Computed properties of Pt5AgCu3Al3 (P2/m)

The starting structure is that of Pt2CuAl (P4/mmm), with 1/6 of the Pt replaced by Ag in one ordered arrangement.

Method
Structure relaxed by PBEsol in the program VASP. Relaxed separately: the machine-learned potential MACE-MPA-0.

Computing times, on virtual CPUs of a shared server
Method | k-points | One run
PBEsol (VASP) | 6×9×4 | 4.2 min on 2 CPUs
MACE-MPA-0 | n/a | under 1 s on 1 CPU
One run is the wall time to compute the 12-atom cell from scratch, at fixed geometry with those k-points, plus any analysis of its bands, orbitals and charges, which differs between methods.

The density of states is a broadened average over interpolated bands, and can be 20% or more from the value at the Fermi level itself.

Structure
The crystal is monoclinic (P2/m). Its primitive cell in POSCAR format:
Pt5AgCu3Al3
1.0
0 -1.671 5.3171
3.5625 0 0
0 8.7452 0.0001
Al Cu Ag Pt
3 3 1 5
Direct
0 0 0
0.3561 0 0.6776
0.6439 0 0.3224
0.836 0 0.6671
0.164 0 0.3329
0.5 0 0
0 0.5 0.5
0.6717 0.5 0.8344
0.1698 0.5 0.832
0.5 0.5 0.5
0.3283 0.5 0.1656
0.8302 0.5 0.168

Stability
At 0 K, MACE-MPA-0 finds no imaginary vibration in a supercell of 48 atoms.

Properties
Property | Method and value
Formation energy (eV/atom) | PBEsol gives −0.612, MACE-MPA-0 gives −0.600
Volume per atom (Å³) | PBEsol gives 13.80, MACE-MPA-0 gives 14.28
Bulk modulus (GPa) | MACE-MPA-0 gives 182
Density of states within 0.4 eV of E_F (states/eV per atom) | PBEsol gives 0.22

It has no band gap in PBEsol, and the states at the Fermi level are mainly Pt d and Cu d.